CdHgZn2S3Se (Cm)

CdHgZn2S3Se was derived from Hg2Zn2S3Se (Cm; itself made from ZnS by substitution) by replacing 50% of the Hg by Cd in an ordered pattern.

Method
Structure relaxed by HSE06 in our DFT code. Relaxed separately: r2SCAN (our DFT code) and the machine-learned potential MACE-MPA-0.

Computing times, on virtual CPUs of a shared AMD EPYC server
Method | k-points | One run
HSE06 (our DFT code) | 5×3×5 | 90 s on 2 CPUs
r2SCAN (our DFT code) | 7×4×7 | 2.2 min on 1 CPU
r2SCAN+D4 (VASP) | 7×4×7 | not given
TPSSh (VASP) | 4×2×4 | not given
MACE-MPA-0 | n/a | under 1 s on 1 CPU
One run is the wall time to compute the 8-atom cell from scratch, at fixed geometry with those k-points, plus any analysis of its bands, orbitals and charges, which differs between methods. Semilocal runs correct the energies, forces and stresses of HSE06 (our DFT code) and TPSSh (VASP) for a coarse k-mesh, and a single run's time leaves them out.

Spin-orbit coupling is left out of the properties listed below, though the crystal holds Hg. The formation energy's elemental references include the S8 molecule.

Structure
Monoclinic, Cm (No. 8), with a = 14.979 Å, b = 4.041 Å, c = 7.031 Å, β = 117.8°
S 2a (0.3130, 0, 0.964), 2a (0.5534, 0, 0.869), 2a (0.0694, 0, 0.419)
Zn 2a (0.0025, 0, 0.666), 2a (0.2484, 0, 0.592)
Se 2a (0.8139, 0, 0.494)
Cd 2a (0.5044, 0, 0.171)
Hg 2a (0.7451, 0, 0.075)

Cd has 4 S at 2.54 to 2.55 Å; Hg has 3 S at 2.54 and 1 Se at 2.63 Å.

Properties
Property | HSE06 | r2SCAN | MACE-MPA-0
Band gap (eV) | 1.79 | 1.21 | n/a
Formation energy (eV/atom) | −0.717 | −0.719 | −0.577
Volume per atom (Å³) | 23.54 | 23.30 | 24.19
Bulk modulus (GPa) | 63 | 65 | 55
Harmonic-mean electron mass (m_e) | n/a | 0.128 | n/a
Harmonic-mean hole mass (m_e) | n/a | 0.32 | n/a

In HSE06 the gap is direct. WC in the program GPAW disagrees on the band gap, giving 0.67 eV. PBEsol in our DFT code disagrees on the band gap, giving 0.74 eV.

Stability
At 0 K, PBEsol in our DFT code finds no imaginary vibration at the zone centre.